Monoclinic ScBP2 from first principles

This crystal was modelled from AlBN2 (C2/m; itself made from BN by substitution) by replacing N by Sb, then replacing Sb by P, then replacing Al by Sc.

How was it computed?
The geometry is from PBE (GPAW, 550 eV cutoff) under symmetry constraints. Values from the machine-learned potential PET-MAD-S 1.6 follow a separate relaxation.

Computing times, on virtual CPUs of a shared server
Method | k-points | One run
PBE (GPAW) | 11×7×11 | 13 min on 8 CPUs
SCAN (VASP) | 11×7×11 | not given
PET-MAD-S 1.6 | n/a | under 1 s on 1 CPU
One run is the wall time to compute the 8-atom cell from scratch, at fixed geometry with those k-points, plus any analysis of its bands, orbitals and charges, which differs between methods.

An atom moved by 1.0 Å as the cell relaxed, so its bonds may not be those that it was built with. The density of states is a broadened average over interpolated bands, and can be 20% or more from the value at the Fermi level itself. The formation energy's elemental references include orthorhombic P.

Where are the atoms?
{"space_group": "C2/m (No. 12)", "abc_angstrom": [10.639, 3.225, 7.474], "angles": [90, 112.99, 90], "sites": [["B", "4i", 0.4217, 0, 0.3984], ["P", "4i", 0.1736, 0, 0.5597], ["P", "4i", 0.4411, 0, 0.1501], ["Sc", "4i", 0.1612, 0, 0.1713]]}

What is known of its stability?
At 0 K, PET-MAD-S 1.6 finds no imaginary vibration in a supercell of 32 atoms.

What does the calculation predict?
Property | PBE | PET-MAD-S 1.6
Formation energy (eV/atom) | −0.601 | −0.648
Volume per atom (Å³) | 14.76 | 14.78
Bulk modulus (GPa) | n/a | 104
Density of states at E_F (states/eV per atom) | 0.28 | n/a

It has no band gap in PBE, and the states at the Fermi level are mainly Sc d and P p.